Computed properties of PtZnSe2 (C2/m)

The starting structure is that of AuSe (C2/m), with Au replaced by equal parts of Pt and Zn in one ordered arrangement.

How was it computed?
PBE: plane-wave DFT (VASP), gave the structure
GLLB-SC: DFT with a model potential (GPAW), at the PBE geometry
PET-MAD-S 1.6: machine-learned potential, relaxed for itself

Computing times, on virtual CPUs of a shared server
Method | k-points | One run
PBE (VASP) | 11×11×6 | not given
GLLB-SC (GPAW) | 11×11×6 | 2.1 min on 2 CPUs
PET-MAD-S 1.6 | n/a | under 1 s on 1 CPU
One run is the wall time to compute the 4-atom cell from scratch, at fixed geometry with those k-points, plus any analysis of its bands, orbitals and charges, which differs between methods.

A machine-learned potential finds that this structure, once disturbed, distorts and gains at least 32 meV per atom. Spin-orbit coupling is left out of the properties listed below, though the crystal holds Pt.

Where are the atoms?
data_PtZnSe2
_symmetry_space_group_name_H-M 'C2/m'
_symmetry_Int_Tables_number 12
_cell_length_a 7.53
_cell_length_b 3.74
_cell_length_c 6.863
_cell_angle_alpha 90
_cell_angle_beta 116.41
_cell_angle_gamma 90
loop_
_atom_site_label
_atom_site_fract_x
_atom_site_fract_y
_atom_site_fract_z
Zn1 0 0 0
Se1 0.1543 0 0.7564
Pt1 0 0.5 0.5

Pt has 4 Se at 2.47 Å.

What does the calculation predict?
Band gap (eV): PBE gives 0.24, GLLB-SC gives 0.57
Formation energy (eV/atom): PBE gives −0.305, PET-MAD-S 1.6 gives −0.397
Volume per atom (Å³): PBE gives 21.64, PET-MAD-S 1.6 gives 20.58
Bulk modulus (GPa): PET-MAD-S 1.6 gives 54

What is known of its stability?
At 0 K, PET-MAD-S 1.6 finds it unstable, with imaginary vibration at the zone centre (down to 48i cm⁻¹).